Relaxed structures: Au

Films of Au were cut with (100) or (110) faces. Each has the bulk's composition, and bare surfaces. The in-plane lattice was held at the bulk's, and all atoms relaxed.

Au (C2/m), relaxed in PBEsol (our DFT code):
{"group": "C2/m", "cell": {"a": 4.965, "b": 2.866, "c": 7.362, "beta": 102.79}, "sites": [["Au", "2a", 0, 0, 0], ["Au", "4i", 0.2233, 0, 0.6671]]}

Au (C2/m), relaxed in LDA (SIESTA):
{"group": "C2/m", "cell": {"a": 4.938, "b": 2.85, "c": 7.305, "beta": 102.8}, "sites": [["Au", "2a", 0, 0, 0], ["Au", "4i", 0.2228, 0, 0.6671]]}

The (100) surface of Au (C2/m), 8.9 Å film, relaxed in PBEsol (our DFT code):
11
Lattice="2.8666 0 0 0 7.3616 0 0 0 20.4882" pbc="T T F"
Au 0 4.669 6.671
Au 1.433 2.252 6.779
Au 1.433 6.886 7.585
Au 1.433 4.11 9.046
Au 0 1.514 9.089
Au 0 6.236 10.244
Au 1.433 1.001 11.442
Au 0 3.597 11.399
Au 1.433 5.587 12.904
Au 1.433 2.86 13.709
Au 0 0.443 13.817

The (100) surface of Au (C2/m), 8.9 Å film, relaxed in LDA (SIESTA):
11
Lattice="2.8505 0 0 0 7.3038 0 0 0 20.4882" pbc="T T F"
Au 0 4.57 6.653
Au 1.425 2.144 6.786
Au 1.425 6.77 7.672
Au 1.425 4.067 9.013
Au 0 1.515 9.122
Au 0 6.187 10.244
Au 0 3.556 11.366
Au 1.425 1.004 11.476
Au 1.425 5.605 12.817
Au 1.425 2.928 13.702
Au 0 0.501 13.835

The (110) surface of Au (C2/m), 9.9 Å film, relaxed in PBEsol (our DFT code):
12
Lattice="2.8659 -0.0077 0 -1.4415 7.2302 0 0 0 21.5146" pbc="T T F"
Au 1.427 0.395 7.11
Au -0.008 2.807 7.11
Au 1.422 5.212 7.11
Au 1.429 2.049 9.555
Au -0.007 4.461 9.556
Au 1.423 6.866 9.556
Au 0.006 1.328 11.959
Au 1.437 3.733 11.959
Au 0.001 6.146 11.959
Au 1.444 0.57 14.405
Au 0.008 2.982 14.405
Au 1.438 5.387 14.405

The (110) surface of Au (C2/m), 9.9 Å film, relaxed in r2SCAN (our DFT code):
12
Lattice="2.891 -0.0092 0 -1.4576 7.3272 0 0 0 21.5146" pbc="T T F"
Au 1.485 0.427 7.055
Au 0.036 2.872 7.055
Au 1.477 5.308 7.055
Au 1.461 2.087 9.541
Au 0.012 4.532 9.541
Au 1.453 6.969 9.541
Au -0.015 1.335 11.974
Au 1.427 3.771 11.974
Au -0.023 6.216 11.974
Au 1.41 0.549 14.46
Au -0.039 2.995 14.46
Au 1.402 5.431 14.46

The (110) surface of Au (C2/m), 9.9 Å film, relaxed in LDA (SIESTA):
12
Lattice="2.851 -0.0074 0 -1.4333 7.1722 0 0 0 21.5146" pbc="T T F"
Au 1.422 0.293 7.143
Au -0.006 2.686 7.143
Au 1.417 5.072 7.143
Au 1.423 1.986 9.561
Au -0.005 4.379 9.561
Au 1.418 6.765 9.561
Au 0.005 1.365 11.953
Au 1.428 3.75 11.953
Au 0 6.144 11.953
Au 1.434 0.664 14.371
Au 0.006 3.057 14.371
Au 1.429 5.443 14.371
